Relaxed structures: K2TlCl3

Films of K2TlCl3 with (001) faces were cut to different thicknesses. Each has the bulk's composition, and bare surfaces. Indices refer to the conventional cell of the ordered crystal (Immm). On the cubic axes of the simpler crystal in which K and Tl aren't told apart, (001) is of the type {110}. The in-plane lattice was held at the bulk's, and all atoms relaxed.

K2TlCl3 (Immm), relaxed in PBEsol (Quantum ESPRESSO):
{"group": "Immm", "cell": {"a": 4.419, "b": 6.251, "c": 13.303}, "sites": [["Cl", "2d", 0, 0.5, 0], ["Cl", "4j", 0, 0.5, 0.3293], ["K", "4i", 0, 0, 0.3348], ["Tl", "2a", 0, 0, 0]]}

K2TlCl3 (Immm), relaxed in rVV10+SOC (our DFT code):
{"group": "Immm", "cell": {"a": 4.439, "b": 6.289, "c": 13.386}, "sites": [["Cl", "2d", 0, 0.5, 0], ["Cl", "4j", 0, 0.5, 0.3268], ["K", "4i", 0, 0, 0.3353], ["Tl", "2a", 0, 0, 0]]}

K2TlCl3 (Immm), relaxed in r2SCAN+D3(BJ)-ATM (our DFT code):
{"group": "Immm", "cell": {"a": 4.441, "b": 6.299, "c": 13.42}, "sites": [["Cl", "2d", 0, 0.5, 0], ["Cl", "4j", 0, 0.5, 0.3276], ["K", "4i", 0, 0, 0.335], ["Tl", "2a", 0, 0, 0]]}

The (001) surface of K2TlCl3 (Immm), 6.7 Å film, relaxed in HSE06 (our DFT code):
6
Lattice="6.3997 0 0 0 4.5236 0 0 0 17.5511" pbc="T T F"
Cl 3.2 0 6.504
K 0 0 6.649
Cl 0 2.262 8.776
Tl 3.2 2.262 8.776
K 0 0 10.902
Cl 3.2 0 11.047

The (001) surface of K2TlCl3 (Immm), 6.7 Å film, relaxed in PBEsol (Quantum ESPRESSO):
6
Lattice="6.251 0 0 0 4.419 0 0 0 17.5511" pbc="T T F"
Cl 3.126 0 6.542
K 0 0 6.676
Cl 0 2.209 8.776
Tl 3.126 2.209 8.776
K 0 0 10.875
Cl 3.126 0 11.009

The (001) surface of K2TlCl3 (Immm), 6.7 Å film, relaxed in r2SCAN (our DFT code):
6
Lattice="6.3398 0 0 0 4.472 0 0 0 17.5511" pbc="T T F"
Cl 3.17 0 6.507
K 0 0 6.644
Cl 0 2.236 8.776
Tl 3.17 2.236 8.776
K 0 0 10.907
Cl 3.17 0 11.044

The (001) surface of K2TlCl3 (Immm), 6.7 Å film, relaxed in rVV10+SOC (our DFT code):
6
Lattice="6.2897 0 0 0 4.4391 0 0 0 17.5511" pbc="T T F"
Cl 3.145 0 6.486
K 0 0 6.643
Cl 0 2.22 8.776
Tl 3.145 2.22 8.776
K 0 0 10.908
Cl 3.145 0 11.065

The (001) surface of K2TlCl3 (Immm), 6.7 Å film, relaxed in r2SCAN+D3(BJ)-ATM (our DFT code):
6
Lattice="6.2991 0 0 0 4.4411 0 0 0 17.5511" pbc="T T F"
Cl 3.15 0 6.5
K 0 0 6.639
Cl 0 2.221 8.776
Tl 3.15 2.221 8.776
K 0 0 10.912
Cl 3.15 0 11.051

The (001) surface of K2TlCl3 (Immm), 13.3 Å film, relaxed in HSE06 (our DFT code):
12
Lattice="6.3997 0 0 0 4.5236 0 0 0 24.221" pbc="T T F"
Cl 3.2 0 6.442
K 0 0 6.595
Cl 0 2.262 8.632
Tl 3.2 2.262 8.619
K 0 0 10.998
Cl 3.2 0 11.069
Cl 0 2.262 13.152
K 3.2 2.262 13.223
Tl 0 0 15.602
Cl 3.2 0 15.589
K 3.2 2.262 17.626
Cl 0 2.262 17.779

The (001) surface of K2TlCl3 (Immm), 13.3 Å film, relaxed in PBEsol (Quantum ESPRESSO):
12
Lattice="6.251 0 0 0 4.419 0 0 0 24.221" pbc="T T F"
Cl 3.126 0 6.537
K 0 0 6.682
Cl 0 2.209 8.712
Tl 3.126 2.209 8.693
K 0 0 11.009
Cl 3.126 0 11.064
Cl 0 2.209 13.157
K 3.126 2.209 13.212
Tl 0 0 15.528
Cl 3.126 0 15.509
K 3.126 2.209 17.539
Cl 0 2.209 17.684

The (001) surface of K2TlCl3 (Immm), 13.3 Å film, relaxed in r2SCAN (our DFT code):
12
Lattice="6.3398 0 0 0 4.472 0 0 0 24.221" pbc="T T F"
Cl 3.17 0 6.479
K 0 0 6.614
Cl 0 2.236 8.672
Tl 3.17 2.236 8.671
K 0 0 10.986
Cl 3.17 0 11.08
Cl 0 2.236 13.141
K 3.17 2.236 13.235
Cl 3.17 0 15.549
Tl 0 0 15.55
K 3.17 2.236 17.607
Cl 0 2.236 17.742

The (001) surface of K2TlCl3 (Immm), 13.3 Å film, relaxed in rVV10+SOC (our DFT code):
12
Lattice="6.2897 0 0 0 4.4391 0 0 0 24.221" pbc="T T F"
Cl 3.145 0 6.484
K 0 0 6.638
Cl 0 2.22 8.707
Tl 3.145 2.22 8.706
K 0 0 10.982
Cl 3.145 0 11.098
Cl 0 2.22 13.123
K 3.145 2.22 13.239
Tl 0 0 15.515
Cl 3.145 0 15.514
K 3.145 2.22 17.583
Cl 0 2.22 17.737

The (001) surface of K2TlCl3 (Immm), 13.3 Å film, relaxed in r2SCAN+D3(BJ)-ATM (our DFT code):
12
Lattice="6.2991 0 0 0 4.4411 0 0 0 24.221" pbc="T T F"
Cl 3.15 0 6.49
K 0 0 6.626
Cl 0 2.221 8.692
Tl 3.15 2.221 8.694
K 0 0 10.985
Cl 3.15 0 11.088
Cl 0 2.221 13.133
K 3.15 2.221 13.236
Tl 0 0 15.527
Cl 3.15 0 15.529
K 3.15 2.221 17.595
Cl 0 2.221 17.73

The (001) surface of K2TlCl3 (Immm), 20.0 Å film, relaxed in HSE06 (our DFT code):
18
Lattice="6.3997 0 0 0 4.5236 0 0 0 30.8909" pbc="T T F"
Cl 3.2 0 6.386
K 0 0 6.539
Cl 0 2.262 8.581
Tl 3.2 2.262 8.569
K 0 0 10.928
Cl 3.2 0 11.005
Cl 0 2.262 13.105
K 3.2 2.262 13.188
Tl 0 0 15.445
Cl 3.2 0 15.445
K 3.2 2.262 17.702
Cl 0 2.262 17.785
Cl 3.2 0 19.886
K 0 0 19.963
Cl 0 2.262 22.31
Tl 3.2 2.262 22.322
K 0 0 24.352
Cl 3.2 0 24.505

The (001) surface of K2TlCl3 (Immm), 20.0 Å film, relaxed in PBEsol (Quantum ESPRESSO):
18
Lattice="6.251 0 0 0 4.419 0 0 0 30.8909" pbc="T T F"
Cl 3.126 0 6.528
K 0 0 6.675
Cl 0 2.209 8.707
Tl 3.126 2.209 8.687
K 0 0 10.992
Cl 3.126 0 11.051
Cl 0 2.209 13.161
K 3.126 2.209 13.229
Tl 0 0 15.445
Cl 3.126 0 15.445
Cl 0 2.209 17.729
K 3.126 2.209 17.662
Cl 3.126 0 19.839
K 0 0 19.899
Cl 0 2.209 22.184
Tl 3.126 2.209 22.204
K 0 0 24.216
Cl 3.126 0 24.363

The (001) surface of K2TlCl3 (Immm), 20.0 Å film, relaxed in r2SCAN (our DFT code):
18
Lattice="6.3398 0 0 0 4.472 0 0 0 30.8909" pbc="T T F"
Cl 3.17 0 6.437
K 0 0 6.575
Cl 0 2.236 8.637
Tl 3.17 2.236 8.633
K 0 0 10.942
Cl 3.17 0 11.034
Cl 0 2.236 13.118
K 3.17 2.236 13.212
Tl 0 0 15.445
Cl 3.17 0 15.445
K 3.17 2.236 17.679
Cl 0 2.236 17.773
K 0 0 19.949
Cl 3.17 0 19.857
Cl 0 2.236 22.253
Tl 3.17 2.236 22.258
K 0 0 24.316
Cl 3.17 0 24.454

The (001) surface of K2TlCl3 (Immm), 20.0 Å film, relaxed in rVV10+SOC (our DFT code):
18
Lattice="6.2897 0 0 0 4.4391 0 0 0 30.8909" pbc="T T F"
Cl 3.145 0 6.469
K 0 0 6.626
Cl 0 2.22 8.698
Tl 3.145 2.22 8.694
K 0 0 10.966
Cl 3.145 0 11.08
Cl 0 2.22 13.122
K 3.145 2.22 13.237
Tl 0 0 15.445
Cl 3.145 0 15.445
K 3.145 2.22 17.654
Cl 0 2.22 17.769
Cl 3.145 0 19.811
K 0 0 19.924
Cl 0 2.22 22.193
Tl 3.145 2.22 22.197
K 0 0 24.265
Cl 3.145 0 24.422

The (001) surface of K2TlCl3 (Immm), 20.0 Å film, relaxed in r2SCAN+D3(BJ)-ATM (our DFT code):
18
Lattice="6.2991 0 0 0 4.4411 0 0 0 30.8909" pbc="T T F"
Cl 3.15 0 6.468
K 0 0 6.606
Cl 0 2.221 8.677
Tl 3.15 2.221 8.674
K 0 0 10.962
Cl 3.15 0 11.06
Cl 0 2.221 13.127
K 3.15 2.221 13.227
Tl 0 0 15.445
Cl 3.15 0 15.445
K 3.15 2.221 17.663
Cl 0 2.221 17.764
Cl 3.15 0 19.83
K 0 0 19.929
Cl 0 2.221 22.214
Tl 3.15 2.221 22.217
K 0 0 24.285
Cl 3.15 0 24.423
